Relaxed structures: ZrSiO4

In ZrSiO4, one Zr atom in 6 was replaced by Mo, Ag or Cd. All runs used one cell of 36 atoms, in which the atoms and the lattice relaxed.

ZrSiO4 (I41/amd), relaxed in CAM-B3LYP:
{"group": "I4_1/amd", "origin": 2, "cell": {"a": 6.619, "c": 5.98}, "sites": [["O", "16h", 0, 0.0667, 0.1957], ["Si", "4b", 0, 0.25, 0.375], ["Zr", "4a", 0, 0.25, 0.875]]}

Mo substituting for Zr in ZrSiO4 (I41/amd), 1 in 6, spin-polarized, relaxed in r2SCAN:
{"group": "I-4m2", "cell": {"a": 6.599, "c": 17.971}, "sites": [["Mo", "2d", 0, 0.5, 0.75], ["O", "8i", 0, 0.184, 0.3922], ["O", "8i", 0, 0.1842, 0.0597], ["O", "8i", 0, 0.1855, 0.7279], ["O", "8i", 0, 0.3156, 0.5235], ["O", "8i", 0, 0.3159, 0.1902], ["O", "8i", 0, 0.3172, 0.8566], ["Si", "2a", 0, 0, 0], ["Si", "2c", 0, 0.5, 0.25], ["Si", "4e", 0, 0, 0.3322], ["Si", "4f", 0, 0.5, 0.5832], ["Zr", "2b", 0, 0, 0.5], ["Zr", "4e", 0, 0, 0.1666], ["Zr", "4f", 0, 0.5, 0.0839]]}

Mo substituting for Zr in ZrSiO4 (I41/amd), 1 in 6, spin-polarized, relaxed in PBEsol:
{"group": "I-4m2", "cell": {"a": 6.59, "c": 17.935}, "sites": [["Mo", "2d", 0, 0.5, 0.75], ["O", "8i", 0, 0.1842, 0.3928], ["O", "8i", 0, 0.1846, 0.0603], ["O", "8i", 0, 0.1862, 0.7287], ["O", "8i", 0, 0.3153, 0.5229], ["O", "8i", 0, 0.3156, 0.1896], ["O", "8i", 0, 0.317, 0.8558], ["Si", "2a", 0, 0, 0], ["Si", "2c", 0, 0.5, 0.25], ["Si", "4e", 0, 0, 0.332], ["Si", "4f", 0, 0.5, 0.5832], ["Zr", "2b", 0, 0, 0.5], ["Zr", "4e", 0, 0, 0.1664], ["Zr", "4f", 0, 0.5, 0.0839]]}

Mo substituting for Zr in ZrSiO4 (I41/amd), 1 in 6, spin-polarized, relaxed in CAM-B3LYP:
{"group": "I-4m2", "cell": {"a": 6.59, "c": 17.954}, "sites": [["Mo", "2d", 0, 0.5, 0.75], ["O", "8i", 0, 0.1834, 0.3923], ["O", "8i", 0, 0.1835, 0.0598], ["O", "8i", 0, 0.1852, 0.7278], ["O", "8i", 0, 0.3162, 0.5234], ["O", "8i", 0, 0.3165, 0.1902], ["O", "8i", 0, 0.3177, 0.8567], ["Si", "2a", 0, 0, 0], ["Si", "2c", 0, 0.5, 0.25], ["Si", "4e", 0, 0, 0.3323], ["Si", "4f", 0, 0.5, 0.5832], ["Zr", "2b", 0, 0, 0.5], ["Zr", "4e", 0, 0, 0.1665], ["Zr", "4f", 0, 0.5, 0.0838]]}

Ag substituting for Zr in ZrSiO4 (I41/amd), 1 in 6, spin-polarized, relaxed in r2SCAN:
{"group": "I-4m2", "cell": {"a": 6.616, "c": 18.16}, "sites": [["Ag", "2b", 0, 0, 0.5], ["O", "8i", 0, 0.1828, 0.9398], ["O", "8i", 0, 0.1848, 0.2713], ["O", "8i", 0, 0.1924, 0.6152], ["O", "8i", 0, 0.3146, 0.8087], ["O", "8i", 0, 0.3168, 0.1423], ["O", "8i", 0, 0.324, 0.4806], ["Si", "2a", 0, 0, 0], ["Si", "2d", 0, 0.5, 0.75], ["Si", "4e", 0, 0, 0.3305], ["Si", "4f", 0, 0.5, 0.0831], ["Zr", "2c", 0, 0.5, 0.25], ["Zr", "4e", 0, 0, 0.1652], ["Zr", "4f", 0, 0.5, 0.5852]]}

Ag substituting for Zr in ZrSiO4 (I41/amd), 1 in 6, spin-polarized, relaxed in PBEsol:
{"group": "I-4m2", "cell": {"a": 6.608, "c": 18.124}, "sites": [["Ag", "2d", 0, 0.5, 0.75], ["O", "8i", 0, 0.1764, 0.7314], ["O", "8i", 0, 0.1835, 0.3929], ["O", "8i", 0, 0.1861, 0.0592], ["O", "8i", 0, 0.3066, 0.8647], ["O", "8i", 0, 0.3149, 0.5207], ["O", "8i", 0, 0.3169, 0.1891], ["Si", "2a", 0, 0, 0], ["Si", "2c", 0, 0.5, 0.25], ["Si", "4e", 0, 0, 0.333], ["Si", "4f", 0, 0.5, 0.5807], ["Zr", "2b", 0, 0, 0.5], ["Zr", "4e", 0, 0, 0.1646], ["Zr", "4f", 0, 0.5, 0.0847]]}

Cd substituting for Zr in ZrSiO4 (I41/amd), 1 in 6, spin-polarized, relaxed in r2SCAN:
{"group": "I-4m2", "cell": {"a": 6.651, "c": 18.112}, "sites": [["Cd", "2d", 0, 0.5, 0.75], ["O", "8i", 0, 0.1753, 0.7287], ["O", "8i", 0, 0.1829, 0.3932], ["O", "8i", 0, 0.1855, 0.0586], ["O", "8i", 0, 0.3068, 0.8653], ["O", "8i", 0, 0.3157, 0.5216], ["O", "8i", 0, 0.3177, 0.1898], ["Si", "2a", 0, 0, 0], ["Si", "2c", 0, 0.5, 0.25], ["Si", "4e", 0, 0, 0.3336], ["Si", "4f", 0, 0.5, 0.581], ["Zr", "2b", 0, 0, 0.5], ["Zr", "4e", 0, 0, 0.1665], ["Zr", "4f", 0, 0.5, 0.0844]]}

Cd substituting for Zr in ZrSiO4 (I41/amd), 1 in 6, spin-polarized, relaxed in PBEsol (doubtful):
{"group": "I-4m2", "cell": {"a": 6.636, "c": 18.101}, "sites": [["Cd", "2d", 0, 0.5, 0.75], ["O", "8i", 0, 0.1757, 0.7296], ["O", "8i", 0, 0.1833, 0.3937], ["O", "8i", 0, 0.1864, 0.0589], ["O", "8i", 0, 0.3053, 0.8651], ["O", "8i", 0, 0.3152, 0.521], ["O", "8i", 0, 0.3172, 0.1892], ["Si", "2a", 0, 0, 0], ["Si", "2c", 0, 0.5, 0.25], ["Si", "4e", 0, 0, 0.3335], ["Si", "4f", 0, 0.5, 0.5812], ["Zr", "2b", 0, 0, 0.5], ["Zr", "4e", 0, 0, 0.1655], ["Zr", "4f", 0, 0.5, 0.0842]]}

Cd substituting for Zr in ZrSiO4 (I41/amd), 1 in 6, spin-polarized, relaxed in r2SCAN+rVV10:
{"group": "I-4m2", "cell": {"a": 6.631, "c": 18.099}, "sites": [["Cd", "2b", 0, 0, 0.5], ["O", "8i", 0, 0.1827, 0.9398], ["O", "8i", 0, 0.1846, 0.2717], ["O", "8i", 0, 0.1934, 0.6151], ["O", "8i", 0, 0.3141, 0.8085], ["O", "8i", 0, 0.3167, 0.1432], ["O", "8i", 0, 0.3242, 0.4787], ["Si", "2a", 0, 0, 0], ["Si", "2d", 0, 0.5, 0.75], ["Si", "4e", 0, 0, 0.3311], ["Si", "4f", 0, 0.5, 0.0836], ["Zr", "2c", 0, 0.5, 0.25], ["Zr", "4e", 0, 0, 0.1657], ["Zr", "4f", 0, 0.5, 0.5835]]}
